Relaxed structures: HgTl2SnI4

The amount of Mg in HgTl2SnI4 was varied, by putting it in place of one Tl atom in cells of 48, 24 and 16 atoms. In each cell the atoms and the lattice relaxed.

HgTl2SnI4 (C2/m), relaxed in PBEsol:
{"group": "C2/m", "cell": {"a": 13.923, "b": 4.645, "c": 9.842, "beta": 112.45}, "sites": [["Hg", "2a", 0, 0, 0], ["I", "4i", 0.1272, 0, 0.4308], ["I", "4i", 0.1523, 0.5, 0.8281], ["Sn", "2d", 0, 0.5, 0.5], ["Tl", "4i", 0.1829, 0.5, 0.1966]]}

Mg substituting for Tl in HgTl2SnI4 (C2/m), 8.33% Mg, relaxed in r2SCAN:
48
Lattice="-3.4915 7.1803 -9.3194 3.4915 7.1803 9.3194 14.21 0 0.0677" pbc="T T T"
I 0.954 7.18 -7.569
Tl 5.388 7.18 -7.362
I 10.705 7.18 -5.523
I 3.799 4.619 -5.246
I 3.799 9.742 -5.246
Sn 8.753 4.687 -4.667
Sn 8.753 9.674 -4.667
Sn 1.925 7.18 -4.517
I 6.761 7.18 -3.996
I -0.349 5.16 -3.72
I -0.349 9.201 -3.72
Mg 11.825 7.18 -2.954
Tl 5.207 4.744 -1.822
Tl 5.207 9.616 -1.822
Tl 12.372 2.394 -1.728
I 10.247 5.14 -1.684
I 10.247 9.221 -1.684
Tl 12.372 11.966 -1.728
I 2.798 2.331 -1.618
I 2.798 12.03 -1.618
I 2.874 7.18 -1.542
Hg 7.086 7.18 -0.041
Hg 7.203 2.529 0.089
Hg 0.058 4.708 0.125
Hg 0.058 9.653 0.125
Hg 7.203 11.832 0.089
I 11.334 2.445 1.726
I 4.329 4.823 1.694
I 11.661 7.18 1.744
I 4.329 9.538 1.694
I 11.334 11.916 1.726
Tl 1.978 2.404 1.755
Tl 9.071 4.955 1.835
Tl 9.071 9.406 1.835
Tl 1.978 11.957 1.755
Tl 1.788 7.18 1.856
I 14.48 4.634 4.139
I 7.119 7.18 4.129
I 14.48 9.726 4.139
Sn 5.203 4.828 4.702
Sn 12.545 7.18 4.724
Sn 5.203 9.533 4.702
I 10.384 4.93 5.331
I 3.126 7.18 5.325
I 10.384 9.431 5.331
Tl 8.782 7.18 7.727
I 13.415 7.18 7.828
Hg 3.532 7.18 9.195

Mg substituting for Tl in HgTl2SnI4 (C2/m), 8.33% Mg, relaxed in PBEsol:
48
Lattice="-3.2739 7.0762 -9.099 3.2739 7.0762 9.099 13.5711 0 -0.0263" pbc="T T T"
I 0.943 7.076 -7.429
Tl 5.132 7.076 -7.298
I 10.272 7.076 -5.507
I 3.73 4.529 -5.174
I 3.73 9.623 -5.174
Sn 8.387 4.631 -4.622
Sn 8.387 9.522 -4.622
Sn 1.959 7.076 -4.439
I 6.44 7.076 -3.96
I -0.258 5.061 -3.597
I -0.258 9.091 -3.597
Mg 11.325 7.076 -2.909
Tl 5.1 4.65 -1.808
Tl 5.1 9.502 -1.808
Tl 11.902 2.367 -1.721
I 9.745 5.037 -1.693
I 9.745 9.116 -1.693
Tl 11.902 11.786 -1.721
I 2.712 2.309 -1.59
I 2.712 11.843 -1.59
I 2.843 7.076 -1.485
Hg 6.679 7.076 -0.057
Hg 6.765 2.444 0.138
Hg 13.554 4.67 0.142
Hg 13.554 9.483 0.142
Hg 6.765 11.709 0.138
I 10.768 2.416 1.55
I 11.113 7.076 1.547
I 10.768 11.736 1.55
I 4.119 4.753 1.575
I 4.119 9.4 1.575
Tl 1.801 2.372 1.665
Tl 8.547 4.896 1.715
Tl 8.547 9.256 1.715
Tl 1.801 11.781 1.665
Tl 1.64 7.076 1.769
I 13.891 4.531 3.951
I 6.793 7.076 4.008
I 13.891 9.622 3.951
Sn 12.024 7.076 4.522
Sn 4.892 4.731 4.577
Sn 4.892 9.422 4.577
I 9.873 4.898 5.141
I 9.873 9.254 5.141
I 2.895 7.076 5.217
Tl 8.437 7.076 7.5
I 12.771 7.076 7.574
Hg 3.435 7.076 8.906

Mg substituting for Tl in HgTl2SnI4 (C2/m), 8.33% Mg, relaxed in HSE06:
48
Lattice="-3.6779 7.153 -9.3789 3.6779 7.153 9.3789 14.8088 0 0.128" pbc="T T T"
I 0.951 7.153 -7.623
Tl 5.75 7.153 -7.297
I 11.131 7.153 -5.522
I 3.867 4.67 -5.22
I 3.867 9.636 -5.22
Sn 9.141 4.682 -4.637
Sn 1.895 7.153 -4.565
Sn 9.141 9.624 -4.637
I 7.124 7.153 -3.988
I -0.436 5.122 -3.83
I -0.436 9.184 -3.83
Mg 12.331 7.153 -3
Tl 5.239 4.757 -1.875
Tl 5.239 9.549 -1.875
Tl 12.758 2.361 -1.785
Tl 12.758 11.945 -1.785
I 10.767 5.149 -1.698
I 10.767 9.157 -1.698
I 2.873 2.326 -1.611
I 2.874 7.153 -1.584
I 2.873 11.98 -1.611
Hg 7.466 7.153 0.002
Hg 7.536 2.573 0.092
Hg 0.064 4.668 0.111
Hg 0.064 9.639 0.111
Hg 7.536 11.733 0.092
I 11.878 2.424 1.834
I 4.546 4.806 1.764
I 4.546 9.5 1.764
I 11.878 11.882 1.834
Tl 2.196 2.409 1.858
Tl 2.027 7.153 1.931
I 12.141 7.153 1.872
Tl 2.196 11.897 1.858
Tl 9.618 4.908 2.003
Tl 9.618 9.398 2.003
I 15.008 4.718 4.24
I 7.404 7.153 4.199
I 15.008 9.588 4.24
Sn 5.469 4.808 4.759
Sn 13.009 7.153 4.831
Sn 5.469 9.498 4.759
I 3.361 7.153 5.317
I 10.837 4.82 5.4
I 10.837 9.486 5.4
Tl 9.004 7.153 7.717
I 14.006 7.153 7.93
Hg 3.679 7.153 9.226

Mg substituting for Tl in HgTl2SnI4 (C2/m), 16.7% Mg, relaxed in r2SCAN:
24
Lattice="3.3582 0 -9.0765 6.8974 -7.5439 0.1528 -6.8974 -7.5439 -0.1528" pbc="T T T"
Hg 3.651 -10.392 -8.987
Hg 3.651 -4.695 -8.987
I 1.044 -7.544 -7.466
I 0.586 -12.542 -7.448
I 0.586 -2.546 -7.448
Tl -1.477 -9.88 -7.31
Tl -1.477 -5.208 -7.31
Tl 5.077 -7.544 -7.119
I -3.684 -7.544 -5.49
I 3.597 -10.296 -5.038
I 3.597 -4.792 -5.038
Sn 1.453 -12.515 -4.509
Sn 1.922 -7.544 -4.455
Sn 1.453 -2.572 -4.509
I 6.41 -7.544 -3.773
I -0.394 -9.545 -3.703
I -0.394 -5.543 -3.703
Mg -2.412 -7.544 -2.962
Tl 5.063 -10.113 -1.78
Tl 5.063 -4.975 -1.78
I -3.938 -9.627 -1.729
I -3.938 -5.46 -1.729
I 2.813 -7.544 -1.39
Hg 6.83 -7.544 0.056

Mg substituting for Tl in HgTl2SnI4 (C2/m), 16.7% Mg, relaxed in PBEsol:
24
Lattice="3.2798 0 -8.9276 6.5034 -7.455 0.0641 -6.5034 -7.455 -0.0641" pbc="T T T"
Hg 3.493 -10.196 -8.786
Hg 3.493 -4.714 -8.786
I 0.598 -12.39 -7.382
I 1.088 -7.455 -7.377
I 0.598 -2.52 -7.382
Tl -1.388 -9.713 -7.156
Tl -1.388 -5.198 -7.156
Tl 4.814 -7.455 -7.101
I -3.479 -7.455 -5.341
I 3.542 -10.302 -4.982
I 3.542 -4.608 -4.982
Sn 1.302 -12.347 -4.41
Sn 2.126 -7.455 -4.401
Sn 1.302 -2.563 -4.41
I 5.926 -7.455 -3.773
I -0.206 -9.413 -3.635
I -0.206 -5.497 -3.635
Mg -2.209 -7.455 -2.829
Tl -1.586 -12.3 -1.816
Tl -1.586 -2.61 -1.816
I -3.725 -9.551 -1.63
I -3.725 -5.359 -1.63
I 2.749 -7.455 -1.359
Hg 6.413 -7.455 -0.01

Mg substituting for Tl in HgTl2SnI4 (C2/m), 16.7% Mg, relaxed in HSE06:
24
Lattice="3.4005 0 -9.1127 7.1834 -7.5287 0.2271 -7.1834 -7.5287 -0.2271" pbc="T T T"
Hg 3.738 -10.456 -9.063
Hg 3.738 -4.601 -9.063
I 0.565 -12.499 -7.396
I 0.998 -7.529 -7.447
I 0.565 -2.559 -7.396
Tl -1.502 -9.862 -7.325
Tl -1.502 -5.196 -7.325
Tl 5.371 -7.529 -7.036
I -3.895 -7.529 -5.553
I 3.611 -10.166 -5.026
I 3.611 -4.892 -5.026
Sn 1.529 -12.51 -4.505
Sn 1.822 -7.529 -4.467
Sn 1.529 -2.547 -4.505
I -0.545 -9.552 -3.8
I -0.545 -5.506 -3.8
I 6.732 -7.529 -3.742
Mg -2.541 -7.529 -3.073
Tl 5.096 -10.066 -1.845
I -4.06 -9.574 -1.808
I -4.06 -5.483 -1.808
Tl 5.096 -4.991 -1.845
I 2.865 -7.529 -1.384
Hg 7.104 -7.529 0.103

Mg substituting for Tl in HgTl2SnI4 (C2/m), 25% Mg, spin-polarized, relaxed in r2SCAN (doubtful: the cells may differ in a second way, such as a distortion that only some of them made, so their differences needn't come from the stated change):
16
Lattice="-7.3342 2.1635 -0.4918 0.531 10.2816 -0.1222 -4.3496 -2.63 -8.9663" pbc="T T T"
Hg -4.149 2.006 -8.839
I -7.289 -0.517 -7.833
Tl -8.987 6.975 -7.481
Tl -9.297 2.231 -7.407
I -6.729 4.503 -6.996
I -3.533 7.656 -5.796
Sn -5.567 9.984 -5.06
I -3.799 2.569 -4.797
I -7.574 7.871 -4.321
Sn -5.665 4.874 -4.232
I -8.401 1.564 -3.857
Mg -2.566 7.743 -3.168
Tl -1.554 2.65 -2.074
I -4.382 9.651 -2.075
I -3.47 5.629 -1.617
Hg -6.261 3.13 -1.087

Mg substituting for Tl in HgTl2SnI4 (C2/m), 25% Mg, spin-polarized, relaxed in PBEsol (doubtful: the cells may differ in a second way, such as a distortion that only some of them made, so their differences needn't come from the stated change):
16
Lattice="-7.0923 2.1605 -0.4531 0.4117 9.8863 -0.2716 -4.0926 -2.3591 -8.7781" pbc="T T T"
Hg -3.951 2.167 -8.626
I -7.001 -0.341 -7.674
Tl -8.686 6.762 -7.486
Tl -9.054 2.271 -7.235
I -6.471 4.399 -6.86
I -3.496 7.291 -5.847
Sn -5.712 -0.108 -4.864
I -3.621 2.611 -4.739
I -7.355 7.662 -4.315
Sn -5.515 4.886 -4.064
I -7.995 1.741 -3.893
Mg -2.453 7.495 -3.263
I -4.199 9.471 -2.178
Tl -1.601 2.629 -1.988
I -3.407 5.521 -1.562
Hg -6.08 3.158 -1.158
